Relaxed structures: IrAgSi2

The amount of Co in IrAgSi2 was varied, by putting it in place of one Ir atom in cells of 32 and 16 atoms. In each cell the atoms and the lattice relaxed.

Co substituting for Ir in IrAgSi2 (Pmn21), 12.5% Co, relaxed in PBEsol:
32
Lattice="0 5.5909 6.0676 0 -5.5817 6.0592 7.0605 5.5863 0.0042" pbc="T T T"
Si 3.449 2.273 0.526
Ag 5.284 4.112 1.132
Co 1.765 1.416 1.853
Si 0.033 -0.301 2.548
Si 1.765 3.3 3.522
Si 5.29 3.297 3.549
Ag 0.063 1.496 4.135
Ag 3.468 1.496 4.135
Ir 0.033 -1.427 4.891
Ir 3.497 -1.427 4.891
Ir 0.007 4.21 4.906
Ir 3.523 4.21 4.906
Si 1.765 0.313 5.604
Si 5.251 0.321 5.587
Si 5.339 5.907 5.591
Si 1.765 5.998 5.715
Si 0.082 -3.309 6.585
Si 3.558 2.301 6.56
Si 7.033 7.887 6.564
Ag 1.765 -1.499 7.215
Ag 1.765 4.119 7.192
Ag 5.307 4.116 7.196
Ir 1.765 1.394 7.905
Ir 5.355 1.415 7.928
Ir 5.236 7.001 7.932
Si 3.538 -0.318 8.635
Si 3.497 5.29 8.616
Si 7.052 5.269 8.64
Si 1.765 3.259 9.565
Si 5.301 3.301 9.613
Ag 3.548 1.468 10.225
Ag 7.042 7.055 10.229

Co substituting for Ir in IrAgSi2 (Pmn21), 25% Co, relaxed in PBEsol:
16
Lattice="3.5256 5.5493 0.0051 3.5256 -5.5493 -0.0051 3.5256 -0.0056 -6.0401" pbc="T T T"
Si 7.093 -3.296 -5.522
Si 7.01 2.254 -5.517
Ag 8.814 -1.516 -4.939
Ag 5.288 -1.443 -4.87
Ir 5.288 -4.145 -4.194
Co 5.288 1.367 -4.214
Si 3.504 -0.311 -3.503
Si 7.073 -0.311 -3.503
Si 5.288 3.21 -2.595
Si 5.288 -2.254 -2.461
Ag 3.549 1.466 -1.921
Ag 7.028 1.466 -1.921
Ir 3.45 -1.387 -1.159
Ir 3.601 4.163 -1.154
Si 5.288 0.279 -0.493
Si 1.763 0.413 -0.357
